Rb6Bi2SC4O16 (Fd-3)

This crystal was derived from Na6Bi2SC4O16 (Fd-3) by replacing Na by Rb.

The geometry is from r2SCAN (our DFT code, 500 eV cutoff) under symmetry constraints. Values from PBEsol (our DFT code) and the machine-learned potential MACE-MPA-0 follow a separate relaxation.

Computing times, on virtual CPUs of a shared AMD EPYC server
Method | k-points | One run
r2SCAN (our DFT code) | 4×4×4 | 94 s on 4 CPUs
r2SCAN (VASP) | 4×4×4 | not given
PBEsol (our DFT code) | 4×4×4 | 89 s on 2 CPUs
TM (VASP) | 4×4×4 | not given
r2SCAN (our DFT code, second run) | 4×4×4 | 61 s on 4 CPUs
HSE06 (our DFT code) | 4×4×4 | 2.5 min on 16 CPUs
MACE-MPA-0 | n/a | 1 s on 1 CPU
One run is the wall time to compute the 58-atom cell from scratch, at fixed geometry with those k-points, plus any analysis of its bands, orbitals and charges, which differs between methods.

A machine-learned potential finds that this structure, once disturbed, distorts and gains at least 45 meV per atom. The formation energy's elemental references include diamond-cubic C and the S8 molecule. The density of states is a broadened average over interpolated bands, and can be 20% or more from the value at the Fermi level itself.

Cubic, Fd-3 (No. 203, origin choice 1), with a = 16.058 Å
C 32e (0.1538, 0.1538, 0.3462)
O 96g (0.1125, 0.2813, 0.1297), 32e (0.0535, 0.0535, 0.5535)
Rb 48f (0, 0, 0.2820)
S 8b (0, 0, 1/2)
Bi 16c (0.1250, 0.1250, 0.1250)

Formation energy (eV/atom): r2SCAN gives −1.584, PBEsol gives −1.546, MACE-MPA-0 gives −1.691
Volume per atom (Å³): r2SCAN gives 17.85, PBEsol gives 17.55, MACE-MPA-0 gives 17.87
Density of states within 0.4 eV of E_F (states/eV per atom): r2SCAN gives 0.19, PBEsol gives 0.20
Highest phonon at Γ (cm⁻¹): PBEsol gives 1329, MACE-MPA-0 gives 1261

It has no band gap in r2SCAN, and the states at the Fermi level are mainly Bi p. It has none in HSE06 either.

At 0 K, PBEsol finds it unstable, with imaginary vibration at the zone centre (down to 173i cm⁻¹).